CdZn2SSe2 (I-4m2)

This crystal was derived from MgZn2SSe2 (I-4m2; itself made from ZnSe by substitution) by replacing Mg by Cd.

The geometry is from PBEsol (VASP, 450 eV cutoff) under symmetry constraints. Single-point runs followed with the hybrid HSE06@PBE (GPAW). Values from the machine-learned potential PET-OMAD-S follow a separate relaxation.

Computing times, on virtual CPUs of a shared server
Method | k-points | One run
PBEsol (VASP) | 6×6×6 | not given
mBJ (VASP) | 6×6×6 | not given
HSE06@PBE (GPAW) | 3×3×3 | 3 min on 2 CPUs
PET-OMAD-S | n/a | under 1 s on 1 CPU
One run is the wall time to compute the 6-atom cell from scratch, at fixed geometry with those k-points, plus any analysis of its bands, orbitals and charges, which differs between methods.

The formation energy's elemental references include the S8 molecule. The thermal expansion is from quasi-harmonic theory to first order, for the perfect crystal. Against 85 measured crystals, PBEsol's mean coefficient was typically 8% off in insulators and 12% in metals, mostly too low, and one time in ten a quarter off or more. The phonons were computed in supercells, with k-meshes of their own. The learned potential's expansion is only a rough guide: typically 10% off PBEsol's, and at times a third or more.

The crystal is tetragonal (I-4m2). Its primitive cell in fractional coordinates:
a, b, c = 4.006, 4.006, 9.077 Å; α, β, γ = 102.75°, 77.25°, 90°
Cd 0 0 0
S 0.75 0.75 0.5
Zn 0.3225 0.6775 0.355
Zn 0.6775 0.3225 0.645
Se 0.4031 0.0969 0.1938
Se 0.0969 0.4031 0.8062

Method | Band gap (eV) | Formation energy (eV/atom) | Volume per atom (Å³) | Mean linear thermal expansion coefficient at 300 K (10⁻⁶/K)
PBEsol | 1.02 | −0.651 | 23.06 | 6.07
HSE06@PBE | 2.10 | n/a | n/a | n/a
PET-OMAD-S | n/a | n/a | 23.01 | 6.12

In PBEsol the gap is direct; the valence edge is mainly Se p; the conduction edge is mainly Zn s and Se s.

At 0 K, PBEsol finds no imaginary vibration at the zone centre.